Relaxed structures: Sc2SbS

Superlattices of Sc2SbS and Sc2AsS were built with (0001) interfaces. Each has n planes of Sb and then n of As, and n was varied. Indices refer to the conventional cell of the ordered crystal (R-3m). On the cubic axes of the simpler crystal in which S and Sb aren't told apart, (0001) is of the type {111}. Each stands free: its atoms and lattice relaxed, so the two kinds of layer share one in-plane lattice. The two pure crystals are given unstrained, in the same structure.

Sc2SbS (R-3m), relaxed in HSE12s:
{"group": "R-3m", "cell": {"a": 3.878, "c": 19.423}, "sites": [["S", "3b", 0, 0, 0.5], ["Sb", "3a", 0, 0, 0], ["Sc", "6c", 0, 0, 0.2403]]}

Sc4SbAsS2 (R-3m), 1 + 1 superlattice, relaxed in PBEsol:
{"group": "R-3m", "cell": {"a": 3.776, "c": 37.736}, "sites": [["As", "3a", 0, 0, 0], ["S", "6c", 0, 0, 0.2533], ["Sb", "3b", 0, 0, 0.5], ["Sc", "6c", 0, 0, 0.1173], ["Sc", "6c", 0, 0, 0.3741]]}

Sc4SbAsS2 (R-3m), 1 + 1 superlattice, relaxed in HSE06:
{"group": "R-3m", "cell": {"a": 3.825, "c": 37.863}, "sites": [["As", "3a", 0, 0, 0], ["S", "6c", 0, 0, 0.253], ["Sb", "3b", 0, 0, 0.5], ["Sc", "6c", 0, 0, 0.1183], ["Sc", "6c", 0, 0, 0.3737]]}

Sc4SbAsS2 (R-3m), 1 + 1 superlattice, relaxed in HSE12s:
{"group": "R-3m", "cell": {"a": 3.825, "c": 37.85}, "sites": [["As", "3a", 0, 0, 0], ["S", "6c", 0, 0, 0.253], ["Sb", "3b", 0, 0, 0.5], ["Sc", "6c", 0, 0, 0.1184], ["Sc", "6c", 0, 0, 0.3737]]}

Sc4SbAsS2 (R-3m), 2 + 2 superlattice, relaxed in r2SCAN:
{"group": "R-3m", "cell": {"a": 3.833, "c": 76.152}, "sites": [["As", "6c", 0, 0, 0.1265], ["S", "3a", 0, 0, 0], ["S", "3b", 0, 0, 0.5], ["S", "6c", 0, 0, 0.2469], ["Sb", "6c", 0, 0, 0.3766], ["Sc", "6c", 0, 0, 0.0675], ["Sc", "6c", 0, 0, 0.187], ["Sc", "6c", 0, 0, 0.3145], ["Sc", "6c", 0, 0, 0.4397]]}

Sc4SbAsS2 (R-3m), 2 + 2 superlattice, relaxed in PBEsol:
{"group": "R-3m", "cell": {"a": 3.775, "c": 75.533}, "sites": [["As", "6c", 0, 0, 0.3733], ["S", "3a", 0, 0, 0], ["S", "3b", 0, 0, 0.5], ["S", "6c", 0, 0, 0.2533], ["Sb", "6c", 0, 0, 0.1233], ["Sc", "6c", 0, 0, 0.0605], ["Sc", "6c", 0, 0, 0.1852], ["Sc", "6c", 0, 0, 0.3134], ["Sc", "6c", 0, 0, 0.4319]]}

Sc2AsS (R-3m), relaxed in PBEsol:
{"group": "R-3m", "cell": {"a": 3.74, "c": 18.27}, "sites": [["As", "3a", 0, 0, 0], ["S", "3b", 0, 0, 0.5], ["Sc", "6c", 0, 0, 0.2484]]}

Sc2AsS (R-3m), relaxed in HSE06:
{"group": "R-3m", "cell": {"a": 3.775, "c": 18.426}, "sites": [["As", "3a", 0, 0, 0], ["S", "3b", 0, 0, 0.5], ["Sc", "6c", 0, 0, 0.2494]]}

Sc2AsS (R-3m), relaxed in HSE12s:
{"group": "R-3m", "cell": {"a": 3.775, "c": 18.42}, "sites": [["As", "3a", 0, 0, 0], ["S", "3b", 0, 0, 0.5], ["Sc", "6c", 0, 0, 0.2494]]}
